Orthorhombic ZrTiGe2Si2 from first principles

The starting structure is that of TiSi2 (Fddd), with 1/2 of the Si replaced by Ge and 1/2 of the Ti replaced by Zr in one ordered arrangement.

Method
PBE: plane-wave DFT, gave the structure
PET-OMAD-S: machine-learned potential, relaxed for itself

Computing times, on virtual CPUs of a shared Intel Xeon (Granite Rapids) server
Method | k-points | One run
PBE | 9×9×9 | 2 min on 1 CPU
r2SCAN | 9×9×9 | 2.6 min on 1 CPU
PET-OMAD-S | n/a | under 1 s on 1 CPU
One run is the wall time to compute the 6-atom cell from scratch, at fixed geometry with those k-points, plus any analysis of its bands, orbitals and charges, which differs between methods.

The density of states is a broadened average over interpolated bands, and can be 20% or more from the value at the Fermi level itself.

Structure
data_ZrTiGe2Si2
_symmetry_space_group_name_H-M 'F222'
_symmetry_Int_Tables_number 22
_cell_length_a 5.081
_cell_length_b 8.679
_cell_length_c 8.918
_cell_angle_alpha 90
_cell_angle_beta 90
_cell_angle_gamma 90
loop_
_atom_site_label
_atom_site_fract_x
_atom_site_fract_y
_atom_site_fract_z
Si1 0 0.1597 0
Ti1 0 0 0.5
Ge1 0.25 0.087 0.25
Zr1 0.25 0.25 0.75

Stability
At 0 K, PBE finds no imaginary vibration at the zone centre.

Properties
Property | PBE | PET-OMAD-S
Formation energy (eV/atom) | −0.477 | −0.580
Volume per atom (Å³) | 16.39 | 15.86
Bulk modulus (GPa) | 122 | 120
Density of states at E_F (states/eV per atom) | 0.37 | n/a
Shear modulus (GPa) | 92 | 85
Highest phonon at Γ (cm⁻¹) | 371 | 380

It has no band gap in PBE, and the states at the Fermi level are mainly Ti d and Zr d.